Computed properties of Zn2PtO4 (Cmmm)

This crystal was derived from Ca2PtO4 (Cmmm; itself a constructed crystal) by replacing Ca by Zn.

Method
VASP relaxed the cell in PBEsol, with PBE PAW potentials (O, Zn, Pt), a 520 eV cutoff, Gaussian smearing of 0.02 eV. That geometry also served for the hybrid HSE06 (Quantum ESPRESSO). A copy was also relaxed with the machine-learned potential MACE-MPA-0.

Computing times, on virtual CPUs of a shared AMD EPYC server
Method | k-points | One run
PBEsol (VASP) | 5×5×8 | not given
r2SCAN (VASP) | 5×5×8 | not given
PBE0-1/3 (VASP) | 3×3×4 | not given
HSE06 (Quantum ESPRESSO) | 3×3×4 | 8.6 min on 16 CPUs
MACE-MPA-0 | n/a | under 1 s on 1 CPU
One run is the wall time to compute the 7-atom cell from scratch, at fixed geometry with those k-points, plus any analysis of its bands, orbitals and charges, which differs between methods.

Spin-orbit coupling is left out of the properties listed below, though the crystal holds Pt.

Structure
{"space_group": "Cmmm (No. 65)", "abc_angstrom": [6.009, 8.672, 3.068], "angles": [90, 90, 90], "sites": [["O", "4g", 0.2823, 0, 0], ["O", "4j", 0, 0.2676, 0.5], ["Zn", "4e", 0.25, 0.25, 0], ["Pt", "2c", 0, 0.5, 0.5]]}

Properties
Property | PBEsol | HSE06 | MACE-MPA-0
Band gap (eV) | 1.11 | 2.91 | n/a
Formation energy (eV/atom) | −1.055 | n/a | −1.114
Volume per atom (Å³) | 11.42 | n/a | 11.93
Bulk modulus (GPa) | 125 | n/a | 114
Harmonic-mean electron mass (m_e) | 0.281 | n/a | n/a
Shear modulus (GPa) | 50 | n/a | 36

In PBEsol the gap is direct; the valence edge is mainly O p and Pt d; the conduction edge is mainly Zn s and O s. PBE0-1/3 typically makes a semiconductor's gap 1.1 eV too wide. The hybrid PBE0-1/3 in the program VASP disagrees on the band gap, giving 4.73 eV.

Experiment
A sample of this composition has been made, with a cell that fits Fd-3m (Muller et al., 1969).

Stability
At 0 K, PBEsol finds no imaginary vibration at the zone centre, though MACE-MPA-0 finds it unstable, with imaginary vibration in a supercell of 56 atoms (down to 37i cm⁻¹).